Relaxed structures: CaTi2O4

The amount of Na in CaTi2O4 was varied, by putting it in place of one Ti atom in cells of 28 and 14 atoms. In each cell the atoms and the lattice relaxed.

Na substituting for Ti in CaTi2O4 (Cmcm), 12.5% Na, relaxed in r2SCAN:
28
Lattice="-1.532 4.8961 -0.0064 6.1165 -0.0036 -0.0061 -3.048 0.0183 -10.1006" pbc="T T T"
Ti -0.007 3.674 -9.518
Na -3.037 3.644 -9.346
O -1.398 2.151 -9.072
O 1.415 2.182 -9.071
Ca 3.066 1.222 -7.664
Ca 0.006 1.166 -7.564
O 0.007 4.28 -7.605
O -3.087 4.444 -7.318
O -1.543 2.311 -6.107
O 1.551 2.282 -6.115
Ti 0.006 3.692 -5.716
Ti 3.062 3.703 -5.701
O 0.013 0.01 -5
O 1.528 4.882 -4.969
Ti 1.549 1.244 -4.383
Ti -1.533 1.261 -4.358
O 0.005 2.64 -4.013
O 3.068 2.608 -3.949
O 1.535 0.61 -2.563
O 4.602 0.607 -2.58
Ca -1.51 3.732 -2.485
Ca 1.526 3.777 -2.489
O 0.027 2.511 -1.218
O 3.044 2.638 -1.114
Ti 1.449 1.303 -0.68
Ti 4.611 1.261 -0.633
O 1.58 4.875 -0.181
O 6.081 0.021 -0.074

Na substituting for Ti in CaTi2O4 (Cmcm), 12.5% Na, relaxed in PBEsol:
28
Lattice="-1.5161 4.8751 -0.0063 6.0598 -0.0014 -0.0054 -3.021 0.0165 -10.0708" pbc="T T T"
Ti -0.012 3.633 -9.471
Na -3.013 3.628 -9.316
O -1.37 2.151 -9.034
O 1.385 2.182 -9.039
Ca 3.032 1.213 -7.652
O 0.007 4.252 -7.589
Ca 0.008 1.157 -7.523
O -3.062 4.432 -7.3
O -1.531 2.305 -6.098
O 1.542 2.279 -6.107
Ti 0.011 3.676 -5.691
Ti 3.032 3.682 -5.687
O 0.006 0.015 -4.992
O 1.521 4.863 -4.957
Ti 1.537 1.234 -4.373
Ti -1.523 1.257 -4.35
O 0.002 2.617 -3.988
O 3.041 2.597 -3.928
O 4.553 0.617 -2.559
O 1.527 0.617 -2.547
Ca -1.497 3.729 -2.485
Ca 1.514 3.753 -2.484
O 0.02 2.499 -1.214
O 3.025 2.621 -1.125
Ti 1.463 1.287 -0.686
Ti 4.566 1.269 -0.656
O 1.577 4.849 -0.17
O 6.009 0.032 -0.065

Na substituting for Ti in CaTi2O4 (Cmcm), 12.5% Na, relaxed in HSE06:
28
Lattice="-1.5478 4.8646 0.0014 6.1644 -0.0084 -0.0105 -3.0646 0.0067 -10.0748" pbc="T T T"
Ti 0.006 3.687 -9.522
Na -3.049 3.605 -9.296
O -1.434 2.083 -9.055
O 1.451 2.125 -9.053
Ca 3.094 1.203 -7.604
O 0.006 4.245 -7.566
Ca 0.009 1.167 -7.548
O -3.105 4.415 -7.266
O -1.55 2.297 -6.067
O 1.563 2.255 -6.076
Ti 0 3.671 -5.689
Ti 3.094 3.69 -5.655
O 0.032 0.02 -5.007
O 1.528 4.86 -4.974
Ti -1.536 1.232 -4.356
Ti 1.564 1.224 -4.373
O 0.014 2.64 -4.014
O 3.086 2.592 -3.941
O 1.537 0.591 -2.586
O 4.654 0.59 -2.603
Ca -1.521 3.672 -2.456
Ca 1.54 3.774 -2.499
O 0.077 2.469 -1.21
O 3.022 2.611 -1.095
Ti 1.429 1.323 -0.665
Ti 4.633 1.184 -0.586
O 1.555 4.85 -0.214
O 0.009 0.007 -0.116

Na substituting for Ti in CaTi2O4 (Cmcm), 25% Na, relaxed in r2SCAN:
14
Lattice="-3.0021 0 0 -1.501 4.982 -0.0096 0 0.0202 -10.4508" pbc="T T T"
Na -3.002 3.71 -9.696
O -1.501 1.939 -9.387
Ca -3.002 1.232 -7.791
O -3.002 4.484 -7.538
O -1.501 2.393 -6.285
Ti -3.002 3.783 -5.904
O -3.002 0.057 -5.173
Ti -1.501 1.314 -4.458
O -3.002 2.691 -4.105
O -1.501 0.612 -2.804
Ca -1.501 3.846 -2.525
O -3.002 2.531 -1.249
Ti -1.501 1.342 -0.645
O -3.002 0.087 -0.431

Na substituting for Ti in CaTi2O4 (Cmcm), 25% Na, relaxed in PBEsol:
14
Lattice="-2.9874 0 0 -1.4937 4.9602 -0.0085 0 0.0179 -10.4181" pbc="T T T"
Na -2.987 3.691 -9.662
O -1.494 1.912 -9.352
Ca -2.987 1.227 -7.756
O -2.987 4.469 -7.51
O -1.494 2.384 -6.265
Ti -2.987 3.769 -5.876
O -2.987 0.058 -5.153
Ti -1.494 1.308 -4.446
O -2.987 2.681 -4.086
O -1.494 0.613 -2.791
Ca -1.494 3.831 -2.521
O -2.987 2.522 -1.254
Ti -1.494 1.332 -0.651
O -2.987 0.08 -0.446

Na substituting for Ti in CaTi2O4 (Cmcm), 25% Na, relaxed in HSE06:
14
Lattice="-2.9931 0 0 -1.4965 4.9792 -0.007 0 0.0147 -10.4649" pbc="T T T"
Na -2.993 3.705 -9.7
O -1.497 1.914 -9.408
Ca -2.993 1.229 -7.793
O -2.993 4.481 -7.525
O -1.497 2.395 -6.287
Ti -2.993 3.785 -5.9
O -2.993 0.057 -5.18
Ti -1.497 1.307 -4.469
O -2.993 2.686 -4.117
O -1.497 0.61 -2.827
Ca -1.497 3.843 -2.525
O -2.993 2.523 -1.245
Ti -1.497 1.342 -0.644
O -2.993 0.094 -0.445
